Relaxed structures: Zr4NbN4

One point defect at a time was put into Zr4NbN4: Zr-on-Nb antisite; Zr interstitial. The perfect cell has 36 atoms. Its lattice was held, and the atoms relaxed.

A neutral Zr-on-Nb antisite in Zr4NbN4 (I4/m), 36-atom cell, relaxed in r2SCAN:
{"group": "I4/m", "cell": {"a": 10.059, "c": 9.255}, "sites": [["N", "8h", 0.1007, 0.8019, 0.5], ["N", "8h", 0.101, 0.7994, 0], ["N", "16i", 0.0998, 0.3006, 0.2501], ["Nb", "2b", 0, 0, 0.5], ["Nb", "4d", 0, 0.5, 0.25], ["Zr", "2a", 0, 0, 0], ["Zr", "8h", 0.0994, 0.2973, 0.5], ["Zr", "8h", 0.1001, 0.2986, 0], ["Zr", "16i", 0.1009, 0.7954, 0.2513]]}

A neutral Zr-on-Nb antisite in Zr4NbN4 (I4/m), 36-atom cell, relaxed in PBEsol:
{"group": "I4/m", "cell": {"a": 9.988, "c": 9.184}, "sites": [["N", "8h", 0.1002, 0.8026, 0.5], ["N", "8h", 0.1007, 0.7995, 0], ["N", "16i", 0.099, 0.3016, 0.2501], ["Nb", "2b", 0, 0, 0.5], ["Nb", "4d", 0, 0.5, 0.25], ["Zr", "2a", 0, 0, 0], ["Zr", "8h", 0.0994, 0.2958, 0.5], ["Zr", "8h", 0.1003, 0.2972, 0], ["Zr", "16i", 0.1013, 0.7945, 0.2509]]}

A neutral Zr interstitial in Zr4NbN4 (I4/m), 36-atom cell, relaxed in r2SCAN:
37
Lattice="0 7.1129 4.6277 0 -7.1129 4.6277 7.1129 0 4.6277" pbc="T T T"
Zr 0.223 0.073 0.406
Zr 2.259 -0.755 2.432
Zr 0.73 2.142 2.439
N 5.003 0.693 4.597
N 0.756 -4.899 4.746
Zr 1.467 -2.818 4.652
Zr 4.328 -1.406 4.66
N 2.14 -0.683 4.705
Zr 2.813 1.406 4.701
N 0.681 2.135 4.71
Zr 1.437 4.293 4.699
N 5.699 -4.145 6.942
Nb 3.536 -3.479 6.984
N 1.474 -2.905 6.97
Zr 6.417 -2.156 6.99
N 4.279 -1.439 7.004
Zr 2.157 -0.737 7.004
Zr 4.908 0.702 6.984
N 2.852 1.431 7.001
Zr 0.751 2.165 6.993
N 5.634 2.698 6.987
Nb 3.579 3.546 6.968
N 1.453 4.278 6.998
N 4.373 5.746 6.957
N 2.706 -5.649 7.053
Zr 5.7 -4.339 9.247
N 6.46 -2.156 9.221
N 4.99 0.711 9.222
Zr 4.32 -1.424 9.323
Zr 2.846 1.461 9.259
Zr 5.693 2.874 9.261
N 6.462 5.01 9.251
N 2.25 -0.708 9.374
Nb 7.1 -0.005 9.468
Zr 6.422 -2.489 11.412
Zr 4.718 1.07 11.393
Nb 6.528 -0.242 12.135

A neutral Zr interstitial in Zr4NbN4 (I4/m), 36-atom cell, relaxed in PBEsol:
37
Lattice="0 7.0629 4.5921 0 -7.0629 4.5921 7.0629 0 4.5921" pbc="T T T"
Zr 0.229 0.078 0.458
Zr 2.246 -0.747 2.419
Zr 0.726 2.146 2.423
Zr 1.441 -2.787 4.616
Zr 4.29 -1.392 4.628
N 4.979 0.679 4.559
Zr 1.412 4.274 4.65
N 0.757 -4.864 4.712
N 2.121 -0.679 4.676
Zr 2.788 1.388 4.659
N 0.68 2.121 4.677
N 5.638 -4.134 6.879
Nb 3.511 -3.459 6.929
N 1.465 -2.873 6.907
Zr 6.368 -2.153 6.932
N 4.244 -1.441 6.943
Zr 4.87 0.697 6.928
N 2.832 1.435 6.944
Zr 0.752 2.167 6.934
N 5.581 2.684 6.923
Nb 3.549 3.522 6.913
N 1.456 4.249 6.935
N 4.332 5.678 6.894
N 2.699 -5.586 6.988
Zr 2.156 -0.729 6.95
Zr 5.679 -4.319 9.166
N 6.409 -2.135 9.152
Zr 4.298 -1.405 9.236
N 4.964 0.703 9.151
Zr 2.825 1.443 9.19
Zr 5.665 2.843 9.188
N 6.415 4.991 9.166
N 2.236 -0.7 9.308
Nb 7.059 -0.003 9.37
Zr 6.358 -2.466 11.317
Zr 4.682 1.021 11.301
Nb 6.482 -0.246 12.136
